Relaxed structures: HfPdNiAl

In HfPdNiAl, one Ni atom in 8 was replaced by Cu or Au. All runs used one cell of 32 atoms, in which the atoms and the lattice relaxed.

HfPdNiAl (P63mc), relaxed in HISS:
{"group": "P6_3mc", "cell": {"a": 4.147, "c": 8.311}, "sites": [["Al", "2a", 0, 0, 0.2367], ["Hf", "2b", "1/3", "2/3", 0.4997], ["Ni", "2b", "1/3", "2/3", 0.1661], ["Pd", "2b", "1/3", "2/3", 0.8348]]}

HfPdNiAl (P63mc), relaxed in HSE06:
{"group": "P6_3mc", "cell": {"a": 4.16, "c": 8.316}, "sites": [["Al", "2a", 0, 0, 0.263], ["Hf", "2b", "1/3", "2/3", 0.5003], ["Ni", "2b", "1/3", "2/3", 0.8344], ["Pd", "2b", "1/3", "2/3", 0.165]]}

Cu substituting for Ni in HfPdNiAl (P63mc), 1 in 8, relaxed in r2SCAN:
{"group": "P3m1", "cell": {"a": 8.343, "c": 8.285}, "sites": [["Al", "1c", "2/3", "1/3", 0.2591], ["Al", "1c", "2/3", "1/3", 0.7711], ["Al", "3d", 0.1658, 0.3316, 0.7624], ["Al", "3d", 0.1683, 0.3366, 0.2624], ["Cu", "1a", 0, 0, 0.3348], ["Hf", "1a", 0, 0, 0.9942], ["Hf", "1b", "1/3", "2/3", 0.5007], ["Hf", "3d", 0.0018, 0.5009, 0.0003], ["Hf", "3d", 0.3438, 0.1719, 0.5021], ["Ni", "1b", "1/3", "2/3", 0.835], ["Ni", "3d", 0.3324, 0.1662, 0.835], ["Ni", "3d", 0.5, 0.0001, 0.3357], ["Pd", "1a", 0, 0, 0.6562], ["Pd", "1b", "1/3", "2/3", 0.1638], ["Pd", "3d", 0.0002, 0.5001, 0.6659], ["Pd", "3d", 0.3319, 0.1659, 0.1651]]}

Cu substituting for Ni in HfPdNiAl (P63mc), 1 in 8, relaxed in PBEsol:
{"group": "P3m1", "cell": {"a": 8.327, "c": 8.203}, "sites": [["Al", "1b", "1/3", "2/3", 0.2582], ["Al", "1b", "1/3", "2/3", 0.771], ["Al", "3d", 0.3304, 0.1652, 0.2625], ["Al", "3d", 0.3349, 0.1675, 0.7619], ["Cu", "1c", "2/3", "1/3", 0.3347], ["Hf", "1a", 0, 0, 0.5013], ["Hf", "1c", "2/3", "1/3", 0.9947], ["Hf", "3d", 0.0101, 0.5051, 0.5025], ["Hf", "3d", 0.1656, 0.3313, 0.0009], ["Ni", "1a", 0, 0, 0.8351], ["Ni", "3d", 0.1667, 0.3334, 0.3356], ["Ni", "3d", 0.5004, 0.0009, 0.835], ["Pd", "1a", 0, 0, 0.1638], ["Pd", "1c", "2/3", "1/3", 0.6563], ["Pd", "3d", 0.1666, 0.3332, 0.6657], ["Pd", "3d", 0.5007, 0.0014, 0.1647]]}

Cu substituting for Ni in HfPdNiAl (P63mc), 1 in 8, relaxed in HISS:
{"group": "P3m1", "cell": {"a": 8.322, "c": 8.293}, "sites": [["Al", "1c", "2/3", "1/3", 0.2564], ["Al", "1c", "2/3", "1/3", 0.7722], ["Al", "3d", 0.1655, 0.331, 0.7604], ["Al", "3d", 0.1687, 0.3374, 0.261], ["Cu", "1a", 0, 0, 0.3345], ["Hf", "1a", 0, 0, 0.9937], ["Hf", "1b", "1/3", "2/3", 0.5018], ["Hf", "3d", 0.003, 0.5015, 0.0012], ["Hf", "3d", 0.3461, 0.173, 0.503], ["Ni", "1b", "1/3", "2/3", 0.8343], ["Ni", "3d", 0.3323, 0.1662, 0.8338], ["Ni", "3d", 0.5001, 0.0001, 0.3346], ["Pd", "1a", 0, 0, 0.657], ["Pd", "1b", "1/3", "2/3", 0.1662], ["Pd", "3d", 0.0003, 0.5001, 0.6679], ["Pd", "3d", 0.3319, 0.1659, 0.1666]]}

Cu substituting for Ni in HfPdNiAl (P63mc), 1 in 8, relaxed in HSE06:
{"group": "P3m1", "cell": {"a": 8.348, "c": 8.298}, "sites": [["Al", "1c", "2/3", "1/3", 0.2563], ["Al", "1c", "2/3", "1/3", 0.7717], ["Al", "3d", 0.1655, 0.3311, 0.7602], ["Al", "3d", 0.1685, 0.3371, 0.2607], ["Cu", "1a", 0, 0, 0.3349], ["Hf", "1a", 0, 0, 0.994], ["Hf", "1b", "1/3", "2/3", 0.5017], ["Hf", "3d", 0.0029, 0.5014, 0.0012], ["Hf", "3d", 0.3458, 0.1729, 0.503], ["Ni", "1b", "1/3", "2/3", 0.8346], ["Ni", "3d", 0.3324, 0.1662, 0.8342], ["Ni", "3d", 0.5, 0.0001, 0.335], ["Pd", "1a", 0, 0, 0.657], ["Pd", "1b", "1/3", "2/3", 0.1659], ["Pd", "3d", 0.0003, 0.5001, 0.6677], ["Pd", "3d", 0.332, 0.166, 0.1665]]}

Au substituting for Ni in HfPdNiAl (P63mc), 1 in 8, relaxed in r2SCAN:
{"group": "P3m1", "cell": {"a": 8.368, "c": 8.335}, "sites": [["Al", "1c", "2/3", "1/3", 0.2596], ["Al", "1c", "2/3", "1/3", 0.771], ["Al", "3d", 0.1662, 0.3325, 0.7634], ["Al", "3d", 0.1713, 0.3426, 0.2587], ["Au", "1a", 0, 0, 0.341], ["Hf", "1a", 0, 0, 0.9933], ["Hf", "1b", "1/3", "2/3", 0.5003], ["Hf", "3d", 0.001, 0.5005, 0.9993], ["Hf", "3d", 0.3488, 0.1744, 0.5036], ["Ni", "1b", "1/3", "2/3", 0.8338], ["Ni", "3d", 0.3338, 0.1669, 0.8352], ["Ni", "3d", 0.5003, 0.0007, 0.3354], ["Pd", "1a", 0, 0, 0.669], ["Pd", "1b", "1/3", "2/3", 0.1613], ["Pd", "3d", 0.001, 0.5005, 0.6658], ["Pd", "3d", 0.3366, 0.1683, 0.1627]]}

Au substituting for Ni in HfPdNiAl (P63mc), 1 in 8, relaxed in PBEsol:
{"group": "P3m1", "cell": {"a": 8.353, "c": 8.254}, "sites": [["Al", "1b", "1/3", "2/3", 0.2586], ["Al", "1b", "1/3", "2/3", 0.7712], ["Al", "3d", 0.3242, 0.1621, 0.2586], ["Al", "3d", 0.3341, 0.167, 0.7629], ["Au", "1c", "2/3", "1/3", 0.3405], ["Hf", "1a", 0, 0, 0.5008], ["Hf", "1c", "2/3", "1/3", 0.9938], ["Hf", "3d", 0.0148, 0.5074, 0.504], ["Hf", "3d", 0.1661, 0.3322, 0.9998], ["Ni", "1a", 0, 0, 0.8338], ["Ni", "3d", 0.0004, 0.5002, 0.8353], ["Ni", "3d", 0.1671, 0.3341, 0.3354], ["Pd", "1a", 0, 0, 0.1612], ["Pd", "1c", "2/3", "1/3", 0.6689], ["Pd", "3d", 0.003, 0.5015, 0.1627], ["Pd", "3d", 0.1662, 0.3324, 0.6656]]}

Au substituting for Ni in HfPdNiAl (P63mc), 1 in 8, relaxed in HISS:
{"group": "P3m1", "cell": {"a": 8.345, "c": 8.341}, "sites": [["Al", "1b", "1/3", "2/3", 0.256], ["Al", "1b", "1/3", "2/3", 0.7717], ["Al", "3d", 0.3241, 0.1621, 0.2587], ["Al", "3d", 0.3348, 0.1674, 0.7617], ["Au", "1c", "2/3", "1/3", 0.3401], ["Hf", "1a", 0, 0, 0.5016], ["Hf", "1c", "2/3", "1/3", 0.9929], ["Hf", "3d", 0.0164, 0.5082, 0.5039], ["Hf", "3d", 0.1657, 0.3314, 0.0002], ["Ni", "1a", 0, 0, 0.8333], ["Ni", "3d", 0.0007, 0.5004, 0.8338], ["Ni", "3d", 0.167, 0.3339, 0.3343], ["Pd", "1a", 0, 0, 0.1641], ["Pd", "1c", "2/3", "1/3", 0.6689], ["Pd", "3d", 0.0028, 0.5014, 0.1642], ["Pd", "3d", 0.1662, 0.3323, 0.6675]]}

Au substituting for Ni in HfPdNiAl (P63mc), 1 in 8, relaxed in HSE06:
{"group": "P3m1", "cell": {"a": 8.371, "c": 8.347}, "sites": [["Al", "1b", "1/3", "2/3", 0.2562], ["Al", "1b", "1/3", "2/3", 0.7714], ["Al", "3d", 0.3244, 0.1622, 0.2583], ["Al", "3d", 0.3347, 0.1674, 0.7613], ["Au", "1c", "2/3", "1/3", 0.3405], ["Hf", "1a", 0, 0, 0.5015], ["Hf", "1c", "2/3", "1/3", 0.9932], ["Hf", "3d", 0.0162, 0.5081, 0.504], ["Hf", "3d", 0.1657, 0.3314, 0.0002], ["Ni", "1a", 0, 0, 0.8336], ["Ni", "3d", 0.0006, 0.5003, 0.8343], ["Ni", "3d", 0.167, 0.334, 0.3347], ["Pd", "1a", 0, 0, 0.1637], ["Pd", "1c", "2/3", "1/3", 0.6692], ["Pd", "3d", 0.0029, 0.5015, 0.164], ["Pd", "3d", 0.1662, 0.3324, 0.6673]]}
